Relaxed structures: YSc4N5

Biaxial strain was applied to YSc4N5 in the (010) plane. Positive strain is tensile. Indices refer to the conventional cell of the ordered crystal (C2/m). On the cubic axes of the simpler crystal in which Sc and Y aren't told apart, (010) is of the type {110}. The atoms and the rest of the lattice relaxed, so that the only stress is the imposed one.

YSc4N5 (C2/m), -1.5% biaxial strain in the (010) plane, relaxed in PBE (VASP):
{"group": "C2/m", "cell": {"a": 10.629, "b": 3.277, "c": 7.861, "beta": 119.48}, "sites": [["N", "2a", 0, 0, 0], ["N", "4i", 0.1044, 0.5, 0.3935], ["N", "4i", 0.2048, 0, 0.809], ["Sc", "4i", 0.1014, 0.5, 0.9048], ["Sc", "4i", 0.197, 0, 0.2952], ["Y", "2c", 0, 0, 0.5]]}

YSc4N5 (C2/m), -3% biaxial strain in the (010) plane, relaxed in PBE (VASP):
{"group": "C2/m", "cell": {"a": 10.467, "b": 3.303, "c": 7.742, "beta": 119.48}, "sites": [["N", "2a", 0, 0, 0], ["N", "4i", 0.1047, 0.5, 0.394], ["N", "4i", 0.2049, 0, 0.8093], ["Sc", "4i", 0.1009, 0.5, 0.9041], ["Sc", "4i", 0.1976, 0, 0.2954], ["Y", "2c", 0, 0, 0.5]]}

YSc4N5 (C2/m), -4.5% biaxial strain in the (010) plane, relaxed in PBE (VASP):
{"group": "C2/m", "cell": {"a": 10.305, "b": 3.333, "c": 7.622, "beta": 119.48}, "sites": [["N", "2a", 0, 0, 0], ["N", "4i", 0.1049, 0.5, 0.3946], ["N", "4i", 0.2051, 0, 0.8096], ["Sc", "4i", 0.1003, 0.5, 0.9034], ["Sc", "4i", 0.1981, 0, 0.2955], ["Y", "2c", 0, 0, 0.5]]}

YSc4N5 (C2/m), -4.5% biaxial strain in the (010) plane, other dimensions held, relaxed in PBE (VASP):
{"group": "C2/m", "cell": {"a": 10.305, "b": 3.253, "c": 7.622, "beta": 119.48}, "sites": [["N", "2a", 0, 0, 0], ["N", "4i", 0.1051, 0.5, 0.3941], ["N", "4i", 0.2047, 0, 0.8094], ["Sc", "4i", 0.1002, 0.5, 0.9034], ["Sc", "4i", 0.1983, 0, 0.2954], ["Y", "2c", 0, 0, 0.5]]}
